Relaxed structures: InAlSb2

The amount of Cd in strained InAlSb2 was varied, by putting it in place of one Al atom in cells of 28 and 16 atoms. In each cell the atoms and the lattice normal to the strained plane relaxed.

InAlSb2 (R3m), under -1% of biaxial strain in the (0001) plane ({111} on the underlying cubic axes), relaxed in r2SCAN (VASP):
{"group": "R3m", "cell": {"a": 4.44, "c": 22.231}, "sites": [["Al", "3a", 0, 0, 0.5001], ["In", "3a", 0, 0, 0.0013], ["Sb", "3a", 0, 0, 0.1286], ["Sb", "3a", 0, 0, 0.62]]}

Cd substituting for Al in InAlSb2 (R3m), under -1% of biaxial strain in the (0001) plane ({111} on the underlying cubic axes), 14.3% Cd, relaxed in PBEsol (VASP):
{"group": "R3", "cell": {"a": 11.747, "c": 22.201}, "sites": [["Al", "9b", 0.048, 0.2367, 0.738], ["Al", "9b", 0.1399, 0.7098, 0.0697], ["Cd", "3a", 0, 0, 0.0693], ["In", "3a", 0, 0, 0.5728], ["In", "9b", 0.0464, 0.237, 0.2412], ["In", "9b", 0.1405, 0.7158, 0.5733], ["Sb", "3a", 0, 0, 0.1941], ["Sb", "3a", 0, 0, 0.7], ["Sb", "9b", 0.0435, 0.238, 0.3677], ["Sb", "9b", 0.0482, 0.2375, 0.8587], ["Sb", "9b", 0.1371, 0.7166, 0.6991], ["Sb", "9b", 0.1448, 0.7171, 0.1902]]}

Cd substituting for Al in InAlSb2 (R3m), under -1% of biaxial strain in the (0001) plane ({111} on the underlying cubic axes), 25% Cd, relaxed in PBEsol (VASP):
{"group": "R3m", "cell": {"a": 8.88, "c": 22.387}, "sites": [["Al", "9b", 0.1672, 0.3344, 0.3331], ["Cd", "3a", 0, 0, 0.0038], ["In", "3a", 0, 0, 0.4985], ["In", "9b", 0.006, 0.503, 0.4966], ["Sb", "3a", 0, 0, 0.3717], ["Sb", "3a", 0, 0, 0.8816], ["Sb", "9b", 0.0025, 0.5013, 0.8796], ["Sb", "9b", 0.0091, 0.5046, 0.3722]]}

Cd substituting for Al in InAlSb2 (R3m), under -1% of biaxial strain in the (0001) plane ({111} on the underlying cubic axes), 25% Cd, relaxed in r2SCAN (VASP):
{"group": "R3m", "cell": {"a": 8.88, "c": 22.548}, "sites": [["Al", "9b", 0.1673, 0.3347, 0.3332], ["Cd", "3a", 0, 0, 0.0025], ["In", "3a", 0, 0, 0.4982], ["In", "9b", 0.0045, 0.5023, 0.4965], ["Sb", "3a", 0, 0, 0.3717], ["Sb", "3a", 0, 0, 0.8805], ["Sb", "9b", 0.002, 0.501, 0.8802], ["Sb", "9b", 0.0098, 0.5049, 0.3725]]}
